Re2NiSn (Ama2)

Re2NiSn was modelled from Mn2NiSn (Ama2; itself made from Mn3Sn by substitution) by replacing Mn by Re.

How was it computed?
PBE: plane-wave DFT (our DFT code), gave the structure
PET-OMat-S: machine-learned potential, relaxed for itself
LAK: meta-GGA DFT (VASP), at the PBE geometry

Computing times, on virtual CPUs of a shared Intel Xeon (Granite Rapids) server
Method | k-points | One run
PBE (our DFT code) | 9×8×8 | 1.9 min on 2 CPUs
LAK (VASP) | 9×8×8 | not given
PET-OMat-S | n/a | under 1 s on 1 CPU
One run is the wall time to compute the 8-atom cell from scratch, at fixed geometry with those k-points, plus any analysis of its bands, orbitals and charges, which differs between methods.

The density of states is a broadened average over interpolated bands, and can be 20% or more from the value at the Fermi level itself. The properties listed below are for a state with no moment on Ni.

What does the calculation predict?
Property | PBE | PET-OMat-S | LAK
Formation energy (eV/atom) | 0.295 | 0.281 | n/a
Volume per atom (Å³) | 15.42 | 15.48 | n/a
Bulk modulus (GPa) | n/a | 208 | n/a
Density of states at E_F (states/eV per atom) | 0.71 | n/a | 0.63

It has no band gap in PBE, and the states at the Fermi level are mainly Re d and Ni d.

What is known of its stability?
At 0 K, PET-OMat-S finds no imaginary vibration in a supercell of 64 atoms. In PBE it is unstable against its elements.

Where are the atoms?
The crystal is orthorhombic (Ama2). Its primitive cell in POSCAR format:
Re2NiSn
1.0
4.4117 0 0
0 4.8732 2.8697
0 -4.8732 2.8697
Re Ni Sn
4 2 2
Direct
0.25 0.8326 0.1675
0.25 0.3236 0.1165
0.75 0.1675 0.8326
0.75 0.1165 0.3236
0.25 0.8414 0.6951
0.75 0.6951 0.8414
0.75 0.6547 0.3686
0.25 0.3686 0.6547